Relaxed structures: Ba2ZrTiO6

In Ba2ZrTiO6, one Zr atom in 4 was replaced by Sc, V or In. All runs used one cell of 40 atoms, in which the atoms and the lattice relaxed.

V substituting for Zr in Ba2ZrTiO6 (Fm-3m), 1 in 4, spin-polarized, relaxed in PBEsol:
40
Lattice="-5.7359 0.0014 5.7339 5.7332 -0.0022 5.7313 -0.0025 8.1066 -0.0006" pbc="T T T"
Ba -0.015 2.067 0.041
Ba -0.019 6.072 0.055
O -1.399 8.099 1.507
O 1.373 8.079 1.514
O 1.338 4.005 1.622
O -1.391 4.055 1.562
V 0.016 4.133 2.762
Ti -0.011 0.122 2.888
O -0.027 1.98 2.902
Ba 2.847 2.047 2.881
Ba -2.846 2.06 2.856
O -0.033 5.977 2.921
Ba -2.828 6.078 2.856
Ba 2.823 6.079 2.878
O -1.401 8.082 4.286
O 1.378 8.099 4.282
O -1.438 4.029 4.363
O -4.268 4.053 4.412
O 1.447 4.065 4.376
O 4.262 4.054 4.401
Ti -2.746 4.053 5.638
Zr 2.867 0.006 5.748
Ba 0.008 2.042 5.728
Ti 2.776 4.063 5.675
Ba 0.004 6.091 5.707
Zr -2.882 0.002 5.751
O -2.893 2.097 5.785
O 2.866 2.093 5.768
O -2.895 5.996 5.786
O 2.865 6.019 5.769
O -1.406 0.005 7.231
O 1.386 0.006 7.229
O -1.51 4.052 7.168
O 1.486 4.056 7.171
Ti -0.005 0.008 8.617
O -0.01 1.978 8.626
Zr -0.006 4.069 8.627
O -0.013 6.14 8.629
O -1.401 0.004 10.018
O 1.383 0.003 10.023
